Relaxed structures: PdNiGe

Superlattices of PdNiGe and PtNiGe were built with (100) interfaces. Each has n planes of Pd and then n of Pt, and n was varied. Each stands free: its atoms and lattice relaxed, so the two kinds of layer share one in-plane lattice. The two pure crystals are given unstrained, in the same structure.

PdPtNi2Ge2 (P4mm), 1 + 1 superlattice, relaxed in r2SCAN (VASP):
{"group": "P4mm", "cell": {"a": 3.625, "c": 6.181}, "sites": [["Ge", "1a", 0, 0, 0.755], ["Ge", "1b", 0.5, 0.5, 0.2465], ["Ni", "2c", 0, 0.5, 0.0001], ["Pd", "1b", 0.5, 0.5, 0.6408], ["Pt", "1a", 0, 0, 0.3575]]}

PdPtNi2Ge2 (P4mm), 1 + 1 superlattice, relaxed in PBEsol (VASP):
{"group": "P4mm", "cell": {"a": 3.601, "c": 6.178}, "sites": [["Ge", "1a", 0, 0, 0.7538], ["Ge", "1b", 0.5, 0.5, 0.2476], ["Ni", "2c", 0, 0.5, 0], ["Pd", "1b", 0.5, 0.5, 0.641], ["Pt", "1a", 0, 0, 0.3575]]}

PdPtNi2Ge2 (P21/m), 2 + 2 superlattice, relaxed in PBEsol (VASP):
{"group": "P2_1/m", "cell": {"a": 6.184, "b": 3.612, "c": 7.173, "beta": 90.05}, "sites": [["Ge", "2e", 0.2447, 0.75, 0.1261], ["Ge", "2e", 0.2486, 0.75, 0.6246], ["Ni", "2e", 0.002, 0.75, 0.8744], ["Ni", "2e", 0.0032, 0.25, 0.6242], ["Pd", "2e", 0.3603, 0.25, 0.878], ["Pt", "2e", 0.3569, 0.25, 0.3717]]}
